Crystal record: BaSrTiNbO6 (Pmmm)

BaSrTiNbO6 was modelled from Sr2ZrNbO6 (P4/mmm; itself made from SrNbO3 by substitution) by replacing Zr by Ti, then replacing 50% of the Sr by Ba in an ordered pattern.

The geometry is from PBE (Quantum ESPRESSO, 40 Ry cutoff) under symmetry constraints. Values from the machine-learned potential SevenNet-0 follow a separate relaxation.

Computing times, on virtual CPUs of a shared server
Method | k-points | One run
PBE (Quantum ESPRESSO) | 6×6×8 | 1.8 min on 6 CPUs
r2SCAN (VASP) | 6×6×8 | not given
SevenNet-0 | n/a | under 1 s on 1 CPU
One run is the wall time to compute the 10-atom cell from scratch, at fixed geometry with those k-points, plus any analysis of its bands, orbitals and charges, which differs between methods.

The density of states is a broadened average over interpolated bands, and can be 20% or more from the value at the Fermi level itself. The k-mesh alone can make changes of about 3% in the density of states, so its trend here is hardly resolved.

Property | PBE | SevenNet-0
Formation energy (eV/atom) | −2.991 | −2.977
Volume per atom (Å³) | 13.21 | 13.39
Bulk modulus (GPa) | n/a | 160
Density of states within 0.4 eV of E_F (states/eV per atom) | 0.22 | n/a

It has no band gap in PBE, and the states at the Fermi level are mainly Nb d and Ti d.

At 0 K, SevenNet-0 finds no imaginary vibration in a supercell of 80 atoms.

{"space_group": "Pmmm (No. 47)", "abc_angstrom": [4.049, 5.705, 5.719], "angles": [90, 90, 90], "sites": [["O", "4u", 0, 0.2459, 0.2536], ["O", "1b", 0.5, 0, 0], ["O", "1h", 0.5, 0.5, 0.5], ["Ba", "1f", 0.5, 0.5, 0], ["Sr", "1d", 0.5, 0, 0.5], ["Ti", "1a", 0, 0, 0], ["Nb", "1g", 0, 0.5, 0.5]]}